Relaxed structures: PdAu

One point defect at a time was put into PdAu: Pd vacancy; Au vacancy; Pd-on-Au antisite. The perfect cell has 32 atoms. Its lattice was held, and the atoms relaxed.

A neutral Pd vacancy in PdAu (R-3m), 32-atom cell, relaxed in r2SCAN (VASP):
{"group": "R-3m", "cell": {"a": 11.412, "c": 13.835}, "sites": [["Au", "3b", 0, 0, 0.5], ["Au", "9d", 0, 0.5, 0.5], ["Au", "18g", 0, 0.2504, 0.5], ["Au", "18h", 0.0821, 0.1643, 0.1636], ["Pd", "9e", 0, 0.5, 0], ["Pd", "18f", 0, 0.249, 0], ["Pd", "18h", 0.0834, 0.1667, 0.6675]]}

A neutral Pd vacancy in PdAu (R-3m), 32-atom cell, relaxed in LDA (VASP):
{"group": "R-3m", "cell": {"a": 11.201, "c": 13.61}, "sites": [["Au", "3a", 0, 0, 0], ["Au", "9e", 0, 0.5, 0], ["Au", "18f", 0, 0.2504, 0], ["Au", "18h", 0.0822, 0.1644, 0.6634], ["Pd", "9d", 0, 0.5, 0.5], ["Pd", "18g", 0, 0.2492, 0.5], ["Pd", "18h", 0.0833, 0.1666, 0.1676]]}

A neutral Au vacancy in PdAu (R-3m), 32-atom cell, relaxed in r2SCAN (VASP):
{"group": "R-3m", "cell": {"a": 11.412, "c": 13.835}, "sites": [["Au", "9e", 0, 0.5, 0], ["Au", "18f", 0, 0.2434, 0], ["Au", "18h", 0.0841, 0.1682, 0.6664], ["Pd", "3b", 0, 0, 0.5], ["Pd", "9d", 0, 0.5, 0.5], ["Pd", "18g", 0, 0.2517, 0.5], ["Pd", "18h", 0.0818, 0.1636, 0.1657]]}

A neutral Au vacancy in PdAu (R-3m), 32-atom cell, relaxed in LDA (VASP):
{"group": "R-3m", "cell": {"a": 11.201, "c": 13.61}, "sites": [["Au", "9e", 0, 0.5, 0], ["Au", "18f", 0, 0.2435, 0], ["Au", "18h", 0.0841, 0.1682, 0.6664], ["Pd", "3b", 0, 0, 0.5], ["Pd", "9d", 0, 0.5, 0.5], ["Pd", "18g", 0, 0.2517, 0.5], ["Pd", "18h", 0.0817, 0.1635, 0.1655]]}

A neutral Pd-on-Au antisite in PdAu (R-3m), 32-atom cell, relaxed in r2SCAN (VASP):
{"group": "R-3m", "cell": {"a": 11.412, "c": 13.835}, "sites": [["Au", "9e", 0, 0.5, 0], ["Au", "18f", 0, 0.248, 0], ["Au", "18h", 0.0835, 0.1671, 0.6666], ["Pd", "3a", 0, 0, 0], ["Pd", "3b", 0, 0, 0.5], ["Pd", "9d", 0, 0.5, 0.5], ["Pd", "18g", 0, 0.2505, 0.5], ["Pd", "18h", 0.0827, 0.1655, 0.1663]]}

A neutral Pd-on-Au antisite in PdAu (R-3m), 32-atom cell, relaxed in LDA (VASP):
{"group": "R-3m", "cell": {"a": 11.201, "c": 13.61}, "sites": [["Au", "9e", 0, 0.5, 0], ["Au", "18f", 0, 0.2482, 0], ["Au", "18h", 0.0835, 0.167, 0.6666], ["Pd", "3a", 0, 0, 0], ["Pd", "3b", 0, 0, 0.5], ["Pd", "9d", 0, 0.5, 0.5], ["Pd", "18g", 0, 0.2505, 0.5], ["Pd", "18h", 0.0827, 0.1654, 0.1662]]}
